Relaxed structures: Cu2AlS3

In Cu2AlS3, one Al atom in 6 was replaced by Si, Ga or Pb. All runs used one cell of 36 atoms, in which the atoms and the lattice relaxed.

Cu2AlS3 (Cc), relaxed in r2SCAN:
{"group": "Cc", "cell": {"a": 6.454, "b": 11.163, "c": 6.403, "beta": 109.64}, "sites": [["Al", "4a", 0.4829, 0.0853, 0.4894], ["Cu", "4a", 0.0003, 0.0829, 0.0003], ["Cu", "4a", 0.4861, 0.2505, 0.9981], ["S", "4a", 0.1132, 0.2502, 0.872], ["S", "4a", 0.1133, 0.0847, 0.3728], ["S", "4a", 0.1147, 0.4187, 0.3686]]}

Cu2AlS3 (Cc), relaxed in PBEsol:
{"group": "Cc", "cell": {"a": 6.412, "b": 11.073, "c": 6.367, "beta": 109.77}, "sites": [["Al", "4a", 0.4828, 0.0861, 0.4892], ["Cu", "4a", 0.4866, 0.2499, 0.9979], ["Cu", "4a", 0.499, 0.4174, 0.5], ["S", "4a", 0.1098, 0.0849, 0.3718], ["S", "4a", 0.1148, 0.248, 0.8708], ["S", "4a", 0.1174, 0.4172, 0.3715]]}

Cu2AlS3 (Cc), relaxed in HSE06:
{"group": "Cc", "cell": {"a": 6.501, "b": 11.312, "c": 6.375, "beta": 109.7}, "sites": [["Al", "4a", 0.0172, 0.4158, 0.0111], ["Cu", "4a", 0.014, 0.2489, 0.5027], ["Cu", "4a", 0.4991, 0.4174, 0.5031], ["S", "4a", 0.3839, 0.4153, 0.126], ["S", "4a", 0.3873, 0.0801, 0.1318], ["S", "4a", 0.388, 0.2481, 0.6241]]}

Si substituting for Al in Cu2AlS3 (Cc), 1 in 6, relaxed in r2SCAN:
36
Lattice="1.0859 -5.5793 6.0185 1.0891 5.5812 6.0196 -8.5665 -0.0018 6.012" pbc="T T T"
S -0.067 0.936 2.235
Cu -1.053 -0.933 3.01
S -4.331 0.914 5.236
S -1.12 2.802 5.22
S -1.042 -0.942 5.285
Al -5.438 -0.955 5.945
Si 0.993 -0.945 5.945
Cu 1.08 -4.643 6.007
Cu -2.199 -2.801 6.001
Cu -2.124 0.943 6.008
Cu 1.003 2.805 6.004
S 1.041 -0.912 8.132
S -2.199 -2.795 8.25
S -5.394 -0.914 8.23
S -2.168 4.674 8.249
S -2.207 0.936 8.253
S -5.418 2.761 8.298
S 1.022 2.781 8.25
Al -6.518 0.922 8.948
Al -0.084 0.967 8.932
Al -3.288 -4.626 8.968
Cu -6.509 -2.768 9.029
Cu -0.073 -2.806 8.99
Cu -3.198 -0.935 9.035
Cu -3.269 2.775 9.017
S -0.016 0.893 11.211
S -6.523 -2.693 11.306
S -3.261 -0.943 11.282
S -6.503 0.838 11.279
S -3.25 2.792 11.274
S -6.482 4.643 11.255
Al -1.126 -0.955 11.974
Cu -4.342 -2.777 12.057
Cu -4.243 0.928 12.066
S -4.339 0.966 14.309
Cu -5.319 -0.928 15.026

Si substituting for Al in Cu2AlS3 (Cc), 1 in 6, relaxed in PBEsol:
36
Lattice="1.0671 -5.5308 5.9784 1.0697 5.5325 5.9795 -8.5216 -0.0014 5.9911" pbc="T T T"
S -0.092 0.935 2.217
Cu -1.055 -0.919 2.999
S -1.068 -0.939 5.248
S -4.3 0.921 5.228
S -1.112 2.755 5.181
Al -5.416 -0.955 5.913
Si 0.977 -0.945 5.904
Cu 1.059 -4.605 5.968
Cu -2.19 -2.783 5.963
Cu -2.123 0.926 5.973
Cu 0.991 2.761 5.96
S 1.03 -0.92 8.099
S -2.189 -2.746 8.194
S -5.36 -0.921 8.203
S -2.23 0.932 8.199
S -5.385 2.765 8.247
S 1.011 2.782 8.189
S -2.155 4.617 8.221
Al -3.283 -4.578 8.916
Cu -0.08 -2.761 8.929
Al -6.491 0.924 8.901
Al -0.102 0.966 8.876
Cu -6.481 -2.735 8.988
Cu -3.2 -0.922 8.987
Cu -3.262 2.762 8.966
S -6.487 -2.7 11.239
S -3.282 -0.939 11.214
S -6.467 0.848 11.235
S -0.026 0.9 11.159
S -3.24 2.74 11.204
S -6.485 4.597 11.19
Al -1.142 -0.955 11.902
Cu -4.34 -2.763 11.985
Cu -4.26 0.914 11.995
S -4.358 0.963 14.221
Cu -5.333 -0.914 14.938

Si substituting for Al in Cu2AlS3 (Cc), 1 in 6, relaxed in HSE06:
36
Lattice="1.118 -5.6544 6.0027 1.1204 5.6614 6.0087 -8.6028 0.0014 5.9601" pbc="T T T"
S -0.038 0.942 2.225
Cu -1.031 -0.943 2.99
S -4.354 0.918 5.197
S -1.127 2.848 5.209
S -1.009 -0.954 5.282
Al -5.448 -0.946 5.905
Si 1.02 -0.943 5.928
Cu -2.197 -2.845 5.969
Cu -2.12 0.957 5.982
Cu 1.03 2.862 5.974
S 1.066 -0.905 8.1
S -2.206 -2.855 8.235
S -5.41 -0.906 8.177
S -2.183 0.955 8.247
S 1.04 2.808 8.23
S -2.159 4.758 8.208
S -5.431 2.781 8.296
Al -3.282 -4.705 8.921
Al -6.529 0.926 8.892
Al -0.05 0.977 8.893
Cu -0.055 -2.869 8.95
Cu -6.529 -2.789 8.97
Cu -3.178 -0.946 8.979
Cu -3.241 2.819 8.986
S -3.221 -0.949 11.243
S -6.522 0.835 11.213
S 0.025 0.889 11.164
S -6.463 4.72 11.2
S -6.537 -2.687 11.264
S -3.243 2.858 11.262
Cu -7.472 -4.704 11.927
Al -1.083 -0.958 11.922
Cu -4.315 -2.804 12.015
Cu -4.194 0.94 12.009
S -4.308 0.998 14.264
Cu -5.259 -0.932 14.939

Ga substituting for Al in Cu2AlS3 (Cc), 1 in 6, relaxed in r2SCAN:
36
Lattice="1.085 -5.5861 6.0326 1.0841 5.5826 6.0296 -8.5992 -0.0009 6.0341" pbc="T T T"
S -0.067 0.944 2.252
Cu -1.079 -0.928 3.013
S -4.352 0.907 5.239
S -1.163 -0.943 5.256
S -1.136 2.794 5.264
Cu 1.086 -4.66 6.036
Cu -2.231 -2.783 6.022
Al -5.459 -0.955 5.973
Ga 0.992 -0.962 5.963
Cu -2.148 0.928 6.032
Cu 1.002 2.802 6.021
S -2.206 -2.797 8.278
S -5.423 -0.911 8.26
S 1.036 -0.916 8.275
S -2.209 0.941 8.28
S -5.438 2.789 8.274
S 1.021 2.788 8.278
S -2.197 4.673 8.253
Al -3.301 -4.632 8.985
Cu -6.525 -2.81 9.035
Cu -0.07 -2.801 9.042
Cu -3.214 -0.93 9.048
Al -6.53 0.953 8.986
Al -0.075 0.953 8.986
Cu -3.303 2.782 9.034
S -6.495 -2.813 11.286
S -3.281 -0.946 11.296
S -6.484 0.926 11.274
S -0.037 0.908 11.274
S -3.281 2.794 11.29
S -6.509 4.639 11.296
Al -1.147 -0.955 12
Cu -4.369 -2.786 12.052
Cu -4.288 0.926 12.058
S -4.351 0.937 14.308
Cu -5.36 -0.931 15.08

Ga substituting for Al in Cu2AlS3 (Cc), 1 in 6, relaxed in PBEsol:
36
Lattice="1.0703 -5.5408 5.9923 1.0697 5.538 5.9898 -8.5494 -0.0009 6.0059" pbc="T T T"
S -0.09 0.94 2.232
Cu -1.083 -0.915 2.995
S -1.178 -0.938 5.219
S -4.317 0.915 5.227
S -1.122 2.746 5.225
Al -5.43 -0.955 5.939
Ga 0.98 -0.961 5.922
Cu 1.065 -4.627 5.996
Cu -2.22 -2.768 5.984
Cu -2.148 0.916 5.996
Cu 0.991 2.772 5.981
S -2.189 -2.749 8.219
S -5.385 -0.92 8.23
S 1.031 -0.924 8.234
S -2.224 0.938 8.224
S -5.401 2.79 8.22
S 1.016 2.791 8.218
S -2.182 4.62 8.218
Al -3.291 -4.586 8.928
Al -6.498 0.953 8.935
Al -0.085 0.953 8.926
Cu -6.49 -2.779 8.984
Cu -0.078 -2.77 8.984
Cu -3.21 -0.917 8.994
Cu -3.289 2.768 8.978
S -6.455 -2.812 11.215
S -3.294 -0.942 11.222
S -6.444 0.934 11.227
S -0.038 0.917 11.217
S -3.261 2.747 11.213
S -6.499 4.598 11.226
Al -1.154 -0.955 11.921
Cu -4.352 -2.773 11.978
Cu -4.28 0.915 11.986
S -4.36 0.933 14.216
Cu -5.348 -0.919 14.99

Ga substituting for Al in Cu2AlS3 (Cc), 1 in 6, relaxed in HSE06:
36
Lattice="1.1044 -5.6581 6.0168 1.102 5.6448 6.005 -8.6528 -0.0045 5.997" pbc="T T T"
S -0.05 0.956 2.251
Cu -1.072 -0.935 2.982
S -1.147 -0.962 5.242
S -4.384 0.899 5.208
S -1.151 2.842 5.261
Al -5.489 -0.959 5.937
Ga 1.013 -0.969 5.94
Cu -2.237 -2.819 5.996
Cu -2.14 0.931 5.987
Cu 1.018 2.836 5.996
S -5.458 -0.912 8.215
S 1.049 -0.918 8.244
S -2.21 4.737 8.212
S -2.225 -2.854 8.269
S -2.194 0.948 8.25
S -5.482 2.8 8.252
S 1.027 2.798 8.271
Al -3.308 -4.706 8.947
Al -6.564 0.947 8.936
Cu -6.557 -2.855 8.983
Cu -0.055 -2.844 9.006
Cu -3.21 -0.94 8.996
Al -0.061 0.947 8.951
Cu -3.314 2.805 8.987
S -6.522 0.915 11.215
S -0.03 0.895 11.229
S -6.523 4.685 11.248
S -6.538 -2.84 11.252
S -3.271 -0.969 11.259
S -3.302 2.836 11.259
Cu -7.542 -4.73 12.002
Cu -4.379 -2.826 11.998
Al -1.134 -0.965 11.952
Cu -4.287 0.924 11.989
S -4.341 0.937 14.254
Cu -5.36 -0.948 15.003

Pb substituting for Al in Cu2AlS3 (Cc), 1 in 6, relaxed in r2SCAN:
36
Lattice="1.0918 -5.6284 6.0836 1.0873 5.62 6.0765 -8.6686 -0.0003 6.0884" pbc="T T T"
S -0.06 0.956 2.297
Cu -1.133 -0.93 3.008
S -1.449 -0.952 5.232
S -4.394 0.893 5.261
S -1.155 2.808 5.361
Al -5.499 -0.963 6.033
Pb 0.981 -1.001 5.983
Cu 1.096 -4.749 6.117
Cu -2.311 -2.828 6.114
Cu -2.221 0.96 6.113
Cu 1 2.85 6.093
S -5.468 -0.906 8.326
S -5.472 2.84 8.288
S -2.242 4.706 8.296
S -2.228 -2.83 8.379
S -2.222 0.954 8.375
S 1.021 2.805 8.369
S 1.035 -0.92 8.577
Al -3.331 -4.676 9.045
Al -6.56 1.005 8.99
Cu -6.556 -2.872 9.054
Cu -3.234 -0.936 9.113
Al -0.101 1.004 9.132
Cu -3.341 2.813 9.097
Cu -0.087 -2.843 9.182
S -6.417 -3.064 11.281
S -6.422 1.128 11.286
S -3.296 -0.951 11.372
S -0.05 0.928 11.419
S -3.325 2.831 11.36
S -6.544 4.658 11.405
Cu -4.345 -2.822 12.109
Al -1.164 -0.963 12.098
Cu -4.28 0.94 12.125
S -4.371 0.913 14.384
Cu -5.373 -0.941 15.236

Pb substituting for Al in Cu2AlS3 (Cc), 1 in 6, relaxed in PBEsol:
36
Lattice="1.0775 -5.5827 6.0409 1.0746 5.577 6.0361 -8.6118 -0.0004 6.056" pbc="T T T"
S -0.085 0.952 2.279
Cu -1.132 -0.919 2.991
S -1.465 -0.949 5.192
S -4.353 0.9 5.247
S -1.136 2.76 5.317
Pb 0.969 -0.997 5.937
Al -5.464 -0.964 5.998
Cu 1.073 -4.713 6.079
Cu -2.294 -2.817 6.076
Cu -2.212 0.947 6.076
Cu 0.99 2.821 6.054
S -5.429 2.842 8.234
S -2.208 -2.78 8.318
S -5.425 -0.917 8.296
S -2.236 0.952 8.316
S 1.02 2.811 8.305
S -2.223 4.653 8.255
S 1.03 -0.923 8.531
Al -6.522 1.004 8.937
Al -3.316 -4.631 8.983
Cu -6.515 -2.835 9.001
Cu -3.324 2.801 9.036
Cu -0.094 -2.81 9.115
Cu -3.23 -0.921 9.053
Al -0.108 1.007 9.066
S -6.371 -3.065 11.206
S -6.375 1.139 11.234
S -3.304 -0.946 11.292
S -3.298 2.787 11.277
S -6.526 4.621 11.33
S -0.045 0.937 11.358
Cu -4.324 -2.805 12.034
Al -1.166 -0.963 12.011
Cu -4.265 0.929 12.05
S -4.375 0.912 14.289
Cu -5.356 -0.927 15.137

Pb substituting for Al in Cu2AlS3 (Cc), 1 in 6, relaxed in HSE06:
36
Lattice="1.1194 -5.6917 6.0861 1.1125 5.6637 6.0614 -8.7025 -0.0081 6.0505" pbc="T T T"
S -0.038 0.954 2.295
Cu -1.119 -0.945 2.988
S -4.416 0.883 5.235
S -1.383 -0.978 5.251
S -1.162 2.842 5.351
Al -5.52 -0.966 5.998
Pb 1.006 -1.01 5.965
Cu 1.115 -4.797 6.106
Cu -2.3 -2.878 6.116
Cu -2.211 0.968 6.092
Cu 1.008 2.88 6.072
S -5.483 -0.909 8.28
S -5.488 2.837 8.276
S -2.234 4.749 8.272
S -2.228 -2.893 8.396
S -2.201 0.951 8.369
S 1.033 2.797 8.357
S 1.062 -0.928 8.509
Al -6.577 0.988 8.937
Al -3.32 -4.748 9.034
Cu -6.585 -2.906 8.993
Cu -3.212 -0.956 9.081
Al -0.078 0.991 9.103
Cu -3.33 2.825 9.078
Cu -0.058 -2.9 9.159
S -6.453 1.068 11.242
S -6.454 -3.047 11.258
S -3.264 -0.976 11.357
S -0.022 0.896 11.384
S -3.317 2.864 11.355
S -6.538 4.688 11.361
Cu -4.325 -2.858 12.087
Al -1.13 -0.982 12.083
Cu -4.236 0.929 12.091
S -4.333 0.907 14.358
Cu -5.324 -0.965 15.189
